La4InSnSi4 (P4/m)

This crystal was modelled from La4InSnGe4 (P4/m; itself made from Ce2InGe2 by substitution) by replacing Ge by Si.

Structure relaxed by PBE in our DFT code. Relaxed separately: the machine-learned potential SevenNet-0.

Computing times, on virtual CPUs of a shared Intel Xeon (Granite Rapids) server
Method | k-points | One run
PBE (our DFT code) | 4×4×7 | 92 s on 1 CPU
SevenNet-0 | n/a | under 1 s on 1 CPU
One run is the wall time to compute the 10-atom cell from scratch, at fixed geometry with those k-points, plus any analysis of its bands, orbitals and charges, which differs between methods.

The density of states is a broadened average over interpolated bands, and can be 20% or more from the value at the Fermi level itself. PBE: This metal's shear constants change too much with the k-mesh or smearing to give.

The crystal is tetragonal (P4/m). Its primitive cell in POSCAR format:
La4InSnSi4
1.0
7.5739 0 0
0 7.5739 0
0 0 4.4567
Si In Sn La
4 1 1 4
Direct
0.6097 0.887 0
0.3903 0.113 0
0.887 0.3903 0
0.113 0.6097 0
0.5 0.5 0
0 0 0
0.3169 0.821 0.5
0.821 0.6831 0.5
0.179 0.3169 0.5
0.6831 0.179 0.5

Property | PBE | SevenNet-0
Formation energy (eV/atom) | −0.694 | −0.730
Volume per atom (Å³) | 25.57 | 25.47
Bulk modulus (GPa) | 62 | 60
Density of states at E_F (states/eV per atom) | 0.46 | n/a
Highest phonon at Γ (cm⁻¹) | 369 | 353

It has no band gap in PBE, and the states at the Fermi level are mainly La d and Si p. PBEsol in the program GPAW has no result, as it didn't converge within the allowed steps.

At 0 K, PBE finds no imaginary vibration at the zone centre.